Relaxed structures: Hf5ZrSn2Ge

A uniaxial stress strained Hf5ZrSn2Ge along [010]. Positive strain is tensile. Indices refer to the conventional cell of the ordered crystal (Amm2). On the hexagonal axes of the simpler crystal in which Zr and Hf aren't told apart, [010] is of the type <10-10>. The atoms and the rest of the lattice relaxed, so that the only stress is the imposed one.

Hf5ZrSn2Ge (Amm2), -2.4% uniaxial strain along [010], relaxed in r2SCAN (VASP):
{"group": "Amm2", "cell": {"a": 3.845, "b": 12.851, "c": 7.663}, "sites": [["Ge", "2b", 0.5, 0, 0.9994], ["Hf", "2b", 0.5, 0, 0.6094], ["Hf", "4d", 0, 0.1236, 0.8741], ["Hf", "4e", 0.5, 0.1983, 0.1988], ["Sn", "4d", 0, 0.1663, 0.5006], ["Zr", "2a", 0, 0, 0.2443]]}

Hf5ZrSn2Ge (Amm2), -2.4% uniaxial strain along [010], relaxed in PBEsol (VASP):
{"group": "Amm2", "cell": {"a": 3.806, "b": 12.775, "c": 7.621}, "sites": [["Ge", "2b", 0.5, 0, 0.9997], ["Hf", "2b", 0.5, 0, 0.6104], ["Hf", "4d", 0, 0.1241, 0.8735], ["Hf", "4e", 0.5, 0.1977, 0.1984], ["Sn", "4d", 0, 0.1662, 0.5005], ["Zr", "2a", 0, 0, 0.2451]]}

Hf5ZrSn2Ge (Amm2), -1.2% uniaxial strain along [010], relaxed in r2SCAN (VASP):
{"group": "Amm2", "cell": {"a": 3.825, "b": 13.009, "c": 7.641}, "sites": [["Ge", "2b", 0.5, 0, 0.9989], ["Hf", "2b", 0.5, 0, 0.6085], ["Hf", "4d", 0, 0.1238, 0.8747], ["Hf", "4e", 0.5, 0.1978, 0.198], ["Sn", "4d", 0, 0.1668, 0.5005], ["Zr", "2a", 0, 0, 0.2461]]}

Hf5ZrSn2Ge (Amm2), -1.2% uniaxial strain along [010], relaxed in PBEsol (VASP):
{"group": "Amm2", "cell": {"a": 3.787, "b": 12.932, "c": 7.597}, "sites": [["Ge", "2b", 0.5, 0, 0.9993], ["Hf", "2b", 0.5, 0, 0.6094], ["Hf", "4d", 0, 0.1243, 0.8741], ["Hf", "4e", 0.5, 0.1972, 0.1976], ["Sn", "4d", 0, 0.1666, 0.5004], ["Zr", "2a", 0, 0, 0.247]]}

Hf5ZrSn2Ge (Amm2), +1.2% uniaxial strain along [010], relaxed in r2SCAN (VASP):
{"group": "Amm2", "cell": {"a": 3.79, "b": 13.325, "c": 7.599}, "sites": [["Ge", "2b", 0.5, 0, 0.9977], ["Hf", "2b", 0.5, 0, 0.6069], ["Hf", "4d", 0, 0.1243, 0.8759], ["Hf", "4e", 0.5, 0.197, 0.1967], ["Sn", "4d", 0, 0.1674, 0.5004], ["Zr", "2a", 0, 0, 0.2494]]}

Hf5ZrSn2Ge (Amm2), +1.2% uniaxial strain along [010], relaxed in PBEsol (VASP):
{"group": "Amm2", "cell": {"a": 3.753, "b": 13.246, "c": 7.551}, "sites": [["Ge", "2b", 0.5, 0, 0.9982], ["Hf", "2b", 0.5, 0, 0.6077], ["Hf", "4d", 0, 0.1247, 0.8755], ["Hf", "4e", 0.5, 0.1963, 0.1961], ["Sn", "4d", 0, 0.1674, 0.5002], ["Zr", "2a", 0, 0, 0.2505]]}

Hf5ZrSn2Ge (Amm2), +2.4% uniaxial strain along [010], relaxed in r2SCAN (VASP):
{"group": "Amm2", "cell": {"a": 3.772, "b": 13.483, "c": 7.58}, "sites": [["Ge", "2b", 0.5, 0, 0.9969], ["Hf", "2b", 0.5, 0, 0.6063], ["Hf", "4d", 0, 0.1246, 0.8765], ["Hf", "4e", 0.5, 0.1966, 0.1961], ["Sn", "4d", 0, 0.1676, 0.5004], ["Zr", "2a", 0, 0, 0.2508]]}

Hf5ZrSn2Ge (Amm2), +2.4% uniaxial strain along [010], relaxed in PBEsol (VASP):
{"group": "Amm2", "cell": {"a": 3.736, "b": 13.403, "c": 7.53}, "sites": [["Ge", "2b", 0.5, 0, 0.9975], ["Hf", "2b", 0.5, 0, 0.607], ["Hf", "4d", 0, 0.125, 0.8762], ["Hf", "4e", 0.5, 0.1959, 0.1953], ["Sn", "4d", 0, 0.1676, 0.5002], ["Zr", "2a", 0, 0, 0.252]]}

Hf5ZrSn2Ge (Amm2), +2.4% uniaxial strain along [010], other dimensions held, relaxed in r2SCAN (VASP):
{"group": "Amm2", "cell": {"a": 3.807, "b": 13.483, "c": 7.619}, "sites": [["Ge", "2b", 0.5, 0, 0.9972], ["Hf", "2b", 0.5, 0, 0.6067], ["Hf", "4d", 0, 0.1241, 0.8766], ["Hf", "4e", 0.5, 0.1967, 0.1962], ["Sn", "4d", 0, 0.1676, 0.5004], ["Zr", "2a", 0, 0, 0.2497]]}

Hf5ZrSn2Ge (Amm2), +2.4% uniaxial strain along [010], other dimensions held, relaxed in PBEsol (VASP):
{"group": "Amm2", "cell": {"a": 3.769, "b": 13.403, "c": 7.573}, "sites": [["Ge", "2b", 0.5, 0, 0.9979], ["Hf", "2b", 0.5, 0, 0.6076], ["Hf", "4d", 0, 0.1246, 0.8762], ["Hf", "4e", 0.5, 0.196, 0.1955], ["Sn", "4d", 0, 0.1675, 0.5002], ["Zr", "2a", 0, 0, 0.2509]]}
